Relaxed structures: GdWO4Cl

In GdWO4Cl, one Cl atom in 4 was replaced by Se, Br or Te. All runs used one cell of 28 atoms, in which the atoms and the lattice relaxed.

GdWO4Cl (C2/m), spin-polarized, relaxed in PBEsol:
{"group": "C2/m", "cell": {"a": 10.301, "b": 7.337, "c": 6.869, "beta": 107.63}, "sites": [["Cl", "4i", 0.009, 0, 0.7645], ["Gd", "4i", 0.2217, 0, 0.1133], ["O", "4i", 0.0432, 0.5, 0.8066], ["O", "4i", 0.2033, 0.5, 0.5329], ["O", "8j", 0.2006, 0.3103, 0.1556], ["W", "4i", 0.1371, 0.5, 0.2648]]}

Se substituting for Cl in GdWO4Cl (C2/m), 1 in 4, spin-polarized, relaxed in PBEsol:
28
Lattice="0 -7.3166 0 -3.1805 3.6583 -6.4996 10.5554 0 0.0588" pbc="T T T"
Gd -1.084 -3.658 -5.782
Gd 4.34 0 -5.683
O -1.385 -1.384 -5.465
O -1.385 1.384 -5.465
O 3.9 -2.268 -5.438
O 3.9 2.268 -5.438
O 1.217 -3.658 -5.32
Cl 1.608 0 -5.17
O 6.58 0 -5.158
Cl 6.792 -3.658 -4.857
W 2.932 -3.658 -4.836
W -2.271 0 -4.746
O -1.026 -3.658 -3.474
O 4.323 0 -3.378
O 2.985 -3.658 -3.082
O 8.399 0 -2.931
W 9.678 -3.658 -1.661
W 4.406 0 -1.621
Se 5.854 -3.658 -1.532
Cl 0.539 0 -1.509
O 0.833 -3.658 -1.277
O 6.111 0 -1.095
O 3.422 -5.948 -0.991
O 3.422 -1.369 -0.991
O 8.827 -5.051 -0.914
O 8.827 -2.265 -0.914
Gd 3.075 -3.658 -0.8
Gd 8.43 0 -0.639

Br substituting for Cl in GdWO4Cl (C2/m), 1 in 4, spin-polarized, relaxed in PBEsol:
28
Lattice="0 -7.3295 0 -3.0934 3.6647 -6.5599 10.3575 0 0.0151" pbc="T T T"
Gd -1.036 -3.665 -5.818
Gd 4.175 0 -5.773
O 3.835 -2.273 -5.517
O -1.346 -1.388 -5.532
O -1.346 1.388 -5.532
O 3.835 2.273 -5.517
O 1.229 -3.665 -5.314
O 6.423 0 -5.244
Cl 1.513 0 -5.052
Cl 6.689 -3.665 -5.03
W 2.933 -3.665 -4.824
W -2.223 0 -4.806
O -0.999 -3.665 -3.491
O 4.19 0 -3.463
O 3.019 -3.665 -3.068
O 8.267 0 -3.036
Br 5.815 -3.665 -1.692
W 9.491 -3.665 -1.719
W 4.313 0 -1.708
Cl 0.585 0 -1.544
O 0.841 -3.665 -1.269
O 6.023 0 -1.235
O 3.415 -5.94 -1.007
O 8.632 -5.058 -0.981
O 8.632 -2.271 -0.981
O 3.415 -1.389 -1.007
Gd 3.082 -3.665 -0.744
Gd 8.294 0 -0.726

Te substituting for Cl in GdWO4Cl (C2/m), 1 in 4, spin-polarized, relaxed in PBEsol:
28
Lattice="-0.0062 -7.2664 -0.032 -3.2029 3.6016 -6.5154 10.5642 0.0093 0.0954" pbc="T T T"
Gd -1.08 -3.708 -5.834
Gd 4.308 -0.046 -5.669
O -1.376 -1.443 -5.5
O -1.497 1.31 -5.457
O 3.886 2.218 -5.493
O 3.843 -2.268 -5.356
O 1.193 -3.706 -5.297
Cl 1.577 -0.009 -5.182
O 6.537 -0.138 -5.113
Cl 6.751 -3.698 -4.862
W 2.901 -3.702 -4.823
W -2.32 -0.107 -4.75
O -1.041 -3.629 -3.487
O 4.323 0.007 -3.381
O 2.958 -3.797 -3.074
O 8.386 -0.088 -2.899
Te 5.905 -2.929 -1.918
W 9.681 -3.658 -1.639
W 4.454 -0.126 -1.631
Cl 0.51 0.135 -1.48
O 0.825 -3.751 -1.289
O 6.12 0.203 -1.056
O 3.499 -5.985 -1.024
O 8.7 -4.986 -0.896
O 3.309 -1.377 -0.907
Gd 3.06 -3.699 -0.784
O 8.978 -2.225 -0.837
Gd 8.412 -0.003 -0.62
